Crystal record: Ga3BPAs2Sb (P1)

Ga3BPAs2Sb was modelled from Ga4PAs2Sb (I-4; itself made from GaSb by substitution) by replacing 25% of the Ga by Al in an ordered pattern, then replacing Al by B.

Structure relaxed by HSE06 in the program VASP. Relaxed separately: r2SCAN (VASP) and the machine-learned potential PET-OMAD-S.

Computing times, on virtual CPUs of a shared Intel Xeon server
Method | k-points | One run
HSE06 (VASP) | 3×3×3 | 6.1 min on 16 CPUs
r2SCAN (VASP) | 6×6×6 | 3.9 min on 6 CPUs
LAK (VASP) | 6×6×6 | 6.8 min on 4 CPUs
MVS (VASP) | 6×6×6 | 5.9 min on 4 CPUs
HSE12s (VASP) | 3×3×3 | 13 min on 12 CPUs
PET-OMAD-S | n/a | under 1 s on 1 CPU
One run is the wall time to compute the 8-atom cell from scratch, at fixed geometry with those k-points, plus any analysis of its bands, orbitals and charges, which differs between methods. Semilocal runs correct the energies, forces and stresses of HSE06 (VASP) and HSE12s (VASP) for a coarse k-mesh, and a single run's time leaves them out.

Spin-orbit coupling is left out of the properties listed below, though the crystal holds Sb. The formation energy's elemental references include orthorhombic P. The HSE06 k-mesh is coarse, which can put its gap about 0.05 eV off.

data_Ga3BPAs2Sb
_symmetry_space_group_name_H-M 'P1'
_symmetry_Int_Tables_number 1
_cell_length_a 5.515
_cell_length_b 5.52
_cell_length_c 6.693
_cell_angle_alpha 114.3
_cell_angle_beta 113.55
_cell_angle_gamma 90.45
loop_
_atom_site_label
_atom_site_fract_x
_atom_site_fract_y
_atom_site_fract_z
P1 0.2698 0.7687 0.479
B1 0.3871 0.8619 0.2663
Ga1 0.8749 0.3976 0.2588
Ga2 0.597 0.6161 0.7354
Ga3 0.1368 0.1262 0.7352
As1 0.4839 0.539 0.0237
As2 0.7121 0.2112 0.483
Sb1 0.0384 0.9793 0.0185

Property | Method and value
Band gap (eV) | HSE06 gives 1.11, r2SCAN gives 0.69
Formation energy (eV/atom) | HSE06 gives −0.229, r2SCAN gives −0.224, PET-OMAD-S gives −0.132
Volume per atom (Å³) | HSE06 gives 20.82, r2SCAN gives 20.83, PET-OMAD-S gives 20.57
Bulk modulus (GPa) | PET-OMAD-S gives 76

In HSE06 the gap is nearly direct; the valence edge is mainly As p and Sb p. PBEsol in the program VASP disagrees on the band gap, giving 0.39 eV.

At 0 K, PET-OMAD-S finds no imaginary vibration in a supercell of 64 atoms.